Tetragonal Mg5S4Se from first principles

Mg5S4Se was modelled from Pb5S4Se (I4/mmm; itself made from PbS by substitution) by replacing Pb by Cd, then replacing Cd by Mg.

LDA: plane-wave DFT (VASP), gave the structure
HSE06: hybrid DFT (VASP), at the LDA geometry
SevenNet-0: machine-learned potential, relaxed for itself
revTPSS: meta-GGA DFT (VASP), at the LDA geometry

Computing times, on virtual CPUs of a shared server
Method | k-points | Work | Runs | Total CPU time
LDA (VASP) | 7×7×7 | 3 cells of 10 atoms, relaxed, some with phonons and elastic constants | 53 | 93 min
revTPSS (VASP) | 7×7×7 | 3 cells of 10 atoms, fixed geometry | 18 | 66 min
HSE06 (VASP) | 4×4×4 | 2 cells of 10 atoms, fixed geometry | 2 | 4.4 h
SevenNet-0 | n/a | 3 cells of 10 atoms, relaxed, some with phonons and elastic constants | 72 | 0.6 min
This crystal was computed as one of a series. A total includes any relaxation, mostly from another method's geometry, and further runs for band edges, spin states, other properties or references, whose cells and meshes can differ.

The formation energy's elemental references include the S8 molecule.

The crystal is tetragonal (I4/mmm). Its primitive cell in POSCAR format:
Mg5S4Se
1.0
0 -3.6711 0
-3.6711 0 0
1.8356 -1.8356 -12.9572
S Se Mg
4 1 5
Direct
0.8984 0.1016 0.2032
0.2989 0.7011 0.4023
0.7011 0.2989 0.5977
0.1016 0.8984 0.7968
0.5 0.5 0
0.6035 0.3965 0.793
0 0 0
0.3965 0.6035 0.207
0.7998 0.2002 0.4004
0.2002 0.7998 0.5996

At 0 K, LDA finds no imaginary vibration at the zone centre.

Property | Method and value
Band gap (eV) | LDA gives 2.44, HSE06 gives 3.58, revTPSS gives 2.88
Formation energy (eV/atom) | LDA gives −1.532, SevenNet-0 gives −1.368
Volume per atom (Å³) | LDA gives 17.46, SevenNet-0 gives 18.50
Bulk modulus (GPa) | LDA gives 80, SevenNet-0 gives 70
Harmonic-mean hole mass (m_e) | LDA gives 0.46, revTPSS gives 0.48
Shear modulus (GPa) | LDA gives 56, SevenNet-0 gives 34

In LDA the gap is indirect; the valence edge is mainly S p and Se p; the conduction edge is mainly Mg s.